Relaxed structures: LaAuCuGa2

Biaxial strain was applied to LaAuCuGa2 in the (001) plane. Positive strain is tensile. Indices refer to the conventional cell of the ordered crystal (P4/nmm). The atoms and the rest of the lattice relaxed, so that the only stress is the imposed one.

LaAuCuGa2 (P4/nmm), -0.5% biaxial strain in the (001) plane, relaxed in r2SCAN (VASP):
{"group": "P4/nmm", "origin": 2, "cell": {"a": 4.333, "c": 10.301}, "sites": [["Au", "2a", 0.25, 0.75, 0], ["Cu", "2c", 0.25, 0.25, 0.3795], ["Ga", "2b", 0.25, 0.75, 0.5], ["Ga", "2c", 0.25, 0.25, 0.1451], ["La", "2c", 0.25, 0.25, 0.7427]]}

LaAuCuGa2 (P4/nmm), -0.5% biaxial strain in the (001) plane, relaxed in PBEsol (VASP):
{"group": "P4/nmm", "origin": 2, "cell": {"a": 4.298, "c": 10.199}, "sites": [["Au", "2a", 0.25, 0.75, 0], ["Cu", "2c", 0.25, 0.25, 0.3799], ["Ga", "2b", 0.25, 0.75, 0.5], ["Ga", "2c", 0.25, 0.25, 0.1461], ["La", "2c", 0.25, 0.25, 0.7427]]}

LaAuCuGa2 (P4/nmm), +0.5% biaxial strain in the (001) plane, relaxed in r2SCAN (VASP):
{"group": "P4/nmm", "origin": 2, "cell": {"a": 4.377, "c": 10.196}, "sites": [["Au", "2a", 0.25, 0.75, 0], ["Cu", "2c", 0.25, 0.25, 0.3813], ["Ga", "2b", 0.25, 0.75, 0.5], ["Ga", "2c", 0.25, 0.25, 0.145], ["La", "2c", 0.25, 0.25, 0.7435]]}

LaAuCuGa2 (P4/nmm), +0.5% biaxial strain in the (001) plane, relaxed in PBEsol (VASP):
{"group": "P4/nmm", "origin": 2, "cell": {"a": 4.341, "c": 10.088}, "sites": [["Au", "2a", 0.25, 0.75, 0], ["Cu", "2c", 0.25, 0.25, 0.3817], ["Ga", "2b", 0.25, 0.75, 0.5], ["Ga", "2c", 0.25, 0.25, 0.146], ["La", "2c", 0.25, 0.25, 0.7436]]}

LaAuCuGa2 (P4/nmm), +1% biaxial strain in the (001) plane, relaxed in r2SCAN (VASP):
{"group": "P4/nmm", "origin": 2, "cell": {"a": 4.399, "c": 10.14}, "sites": [["Au", "2a", 0.25, 0.75, 0], ["Cu", "2c", 0.25, 0.25, 0.382], ["Ga", "2b", 0.25, 0.75, 0.5], ["Ga", "2c", 0.25, 0.25, 0.1449], ["La", "2c", 0.25, 0.25, 0.7438]]}

LaAuCuGa2 (P4/nmm), +1% biaxial strain in the (001) plane, relaxed in PBEsol (VASP):
{"group": "P4/nmm", "origin": 2, "cell": {"a": 4.363, "c": 10.03}, "sites": [["Au", "2a", 0.25, 0.75, 0], ["Cu", "2c", 0.25, 0.25, 0.3825], ["Ga", "2b", 0.25, 0.75, 0.5], ["Ga", "2c", 0.25, 0.25, 0.1458], ["La", "2c", 0.25, 0.25, 0.744]]}

LaAuCuGa2 (P4/nmm), +1% biaxial strain in the (001) plane, other dimensions held, relaxed in r2SCAN (VASP):
{"group": "P4/nmm", "origin": 2, "cell": {"a": 4.399, "c": 10.249}, "sites": [["Au", "2a", 0.25, 0.75, 0], ["Cu", "2c", 0.25, 0.25, 0.3811], ["Ga", "2b", 0.25, 0.75, 0.5], ["Ga", "2c", 0.25, 0.25, 0.1445], ["La", "2c", 0.25, 0.25, 0.7439]]}

LaAuCuGa2 (P4/nmm), +1% biaxial strain in the (001) plane, other dimensions held, relaxed in PBEsol (VASP):
{"group": "P4/nmm", "origin": 2, "cell": {"a": 4.363, "c": 10.144}, "sites": [["Au", "2a", 0.25, 0.75, 0], ["Cu", "2c", 0.25, 0.25, 0.3814], ["Ga", "2b", 0.25, 0.75, 0.5], ["Ga", "2c", 0.25, 0.25, 0.1454], ["La", "2c", 0.25, 0.25, 0.7439]]}
